Relaxed structures: TaTi3Si3Ge

In TaTi3Si3Ge, every Ti atom was replaced by V, Zr or W. Each began in the structure of TaTi3Si3Ge, and the atoms and the lattice relaxed within its symmetry.

TaV3Si3Ge (Pmm2), held on the lattice of TaTi3Si3Ge, relaxed in PBEsol (GPAW):
{"group": "Pmm2", "cell": {"a": 3.576, "b": 4.429, "c": 7.517}, "sites": [["Ge", "1d", 0.5, 0.5, 0.7445], ["Si", "1a", 0, 0, 0.2612], ["Si", "1a", 0, 0, 0.739], ["Si", "1d", 0.5, 0.5, 0.2536], ["Ta", "1c", 0.5, 0, 0.999], ["V", "1b", 0, 0.5, 0.0134], ["V", "1b", 0, 0.5, 0.4874], ["V", "1c", 0.5, 0, 0.5019]]}
